Relaxed structures: Ba2ZnIn

The outermost plane of Ba on both faces of a (110) film of Ba2ZnIn was replaced by Ca, Sr or Y. The film has 20 atoms in its cell. They relaxed, at the in-plane lattice that an earlier step gave it.

A (110) film of Ba2ZnIn, about 14 Å thick, relaxed in PBEsol:
20
Lattice="5.7965 0 0 0 8.1975 0 0 0 24.5931" pbc="T T F"
Ba 0 2.029 6.442
Ba 0 6.169 6.442
In 2.898 0 6.67
Zn 2.898 4.099 6.932
Zn 0 0 9.172
In 0 4.099 9.236
Ba 2.898 2.039 9.51
Ba 2.898 6.158 9.51
In 2.898 0 12.297
Ba 0 2.065 12.297
Zn 2.898 4.099 12.297
Ba 0 6.132 12.297
Ba 2.898 2.039 15.083
Ba 2.898 6.158 15.083
Zn 0 0 15.421
In 0 4.099 15.357
Zn 2.898 4.099 17.661
In 2.898 0 17.923
Ba 0 2.029 18.152
Ba 0 6.169 18.152

A (110) film of Ba2ZnIn, about 14 Å thick, relaxed in r2SCAN:
20
Lattice="5.7965 0 0 0 8.1975 0 0 0 24.5931" pbc="T T F"
Ba 0 2.049 6.166
Ba 0 6.149 6.166
In 2.898 0 6.49
Zn 2.898 4.099 6.774
Zn 0 0 8.895
In 0 4.099 9.049
Ba 2.898 2.021 9.412
Ba 2.898 6.177 9.412
In 2.898 0 12.297
Ba 0 2.072 12.297
Zn 2.898 4.099 12.297
Ba 0 6.125 12.297
Ba 2.898 2.021 15.181
Ba 2.898 6.177 15.181
In 0 4.099 15.544
Zn 0 0 15.698
Zn 2.898 4.099 17.819
In 2.898 0 18.103
Ba 0 2.049 18.427
Ba 0 6.149 18.427

A (110) film of Ba2ZnIn, about 14 Å thick, with Ca for the outermost Ba, relaxed in PBEsol:
20
Lattice="5.7965 0 0 0 8.1975 0 0 0 24.7103" pbc="T T F"
In 2.898 0 6.727
Ca 0 1.903 6.877
Ca 0 6.295 6.877
Zn 2.898 4.099 7.029
In 0 4.099 9.239
Zn 0 0 9.393
Ba 2.898 2.036 9.552
Ba 2.898 6.161 9.552
In 2.898 0 12.355
Ba 0 2.068 12.355
Zn 2.898 4.099 12.355
Ba 0 6.13 12.355
Ba 2.898 2.036 15.158
Ba 2.898 6.161 15.158
Zn 0 0 15.317
In 0 4.099 15.471
Zn 2.898 4.099 17.681
Ca 0 1.903 17.833
Ca 0 6.295 17.833
In 2.898 0 17.983

A (110) film of Ba2ZnIn, about 14 Å thick, with Ca for the outermost Ba, relaxed in r2SCAN:
20
Lattice="5.7965 0 0 0 8.1975 0 0 0 24.7103" pbc="T T F"
In 2.898 0 6.543
Ca 0 1.91 6.713
Ca 0 6.287 6.713
Zn 2.898 4.099 6.87
In 0 4.099 9.115
Zn 0 0 9.266
Ba 2.898 2.023 9.462
Ba 2.898 6.174 9.462
In 2.898 0 12.355
Ba 0 2.074 12.355
Zn 2.898 4.099 12.355
Ba 0 6.123 12.355
Ba 2.898 2.023 15.249
Ba 2.898 6.174 15.249
Zn 0 0 15.444
In 0 4.099 15.596
Zn 2.898 4.099 17.84
Ca 0 1.91 17.997
Ca 0 6.287 17.997
In 2.898 0 18.167

A (110) film of Ba2ZnIn, about 14 Å thick, with Sr for the outermost Ba, relaxed in PBEsol:
20
Lattice="5.7965 0 0 0 8.1975 0 0 0 24.7103" pbc="T T F"
In 2.898 0 6.716
Sr 0 1.987 6.685
Sr 0 6.21 6.685
Zn 2.898 4.099 7.006
Zn 0 0 9.332
In 0 4.099 9.299
Ba 2.898 2.034 9.554
Ba 2.898 6.164 9.554
In 2.898 0 12.355
Ba 0 2.059 12.355
Zn 2.898 4.099 12.355
Ba 0 6.139 12.355
Ba 2.898 2.034 15.156
Ba 2.898 6.164 15.156
Zn 0 0 15.378
In 0 4.099 15.411
Zn 2.898 4.099 17.704
In 2.898 0 17.994
Sr 0 1.987 18.025
Sr 0 6.21 18.025

A (110) film of Ba2ZnIn, about 14 Å thick, with Sr for the outermost Ba, relaxed in r2SCAN:
20
Lattice="5.7965 0 0 0 8.1975 0 0 0 24.7103" pbc="T T F"
In 2.898 0 6.536
Sr 0 1.997 6.498
Sr 0 6.201 6.498
Zn 2.898 4.099 6.839
Zn 0 0 9.172
In 0 4.099 9.165
Ba 2.898 2.022 9.461
Ba 2.898 6.176 9.461
In 2.898 0 12.355
Ba 0 2.066 12.355
Zn 2.898 4.099 12.355
Ba 0 6.132 12.355
Ba 2.898 2.022 15.249
Ba 2.898 6.176 15.249
Zn 0 0 15.538
In 0 4.099 15.545
Zn 2.898 4.099 17.872
In 2.898 0 18.174
Sr 0 1.997 18.213
Sr 0 6.201 18.213

A (110) film of Ba2ZnIn, about 14 Å thick, with Y for the outermost Ba, relaxed in PBEsol:
20
Lattice="5.7965 0 0 0 8.1975 0 0 0 24.7103" pbc="T T F"
In 2.898 0 6.694
Zn 2.898 4.099 6.936
Y 0 1.763 7.059
Y 0 6.435 7.059
In 0 4.099 9.144
Zn 0 0 9.437
Ba 2.898 2.065 9.578
Ba 2.898 6.133 9.578
In 2.898 0 12.355
Ba 0 2.102 12.355
Zn 2.898 4.099 12.355
Ba 0 6.095 12.355
Ba 2.898 2.065 15.132
Ba 2.898 6.133 15.132
Zn 0 0 15.273
In 0 4.099 15.567
Y 0 1.763 17.651
Y 0 6.435 17.651
Zn 2.898 4.099 17.774
In 2.898 0 18.016

A (110) film of Ba2ZnIn, about 14 Å thick, with Y for the outermost Ba, relaxed in r2SCAN:
20
Lattice="5.7965 0 0 0 8.1975 0 0 0 24.7103" pbc="T T F"
In 2.898 0 6.489
Zn 2.898 4.099 6.764
Y 0 1.797 6.877
Y 0 6.4 6.877
In 0 4.099 9.03
Zn 0 0 9.282
Ba 2.898 2.046 9.493
Ba 2.898 6.152 9.493
In 2.898 0 12.355
Ba 0 2.094 12.355
Zn 2.898 4.099 12.355
Ba 0 6.103 12.355
Ba 2.898 2.046 15.217
Ba 2.898 6.152 15.217
Zn 0 0 15.428
In 0 4.099 15.68
Y 0 1.797 17.833
Y 0 6.4 17.833
Zn 2.898 4.099 17.946
In 2.898 0 18.221
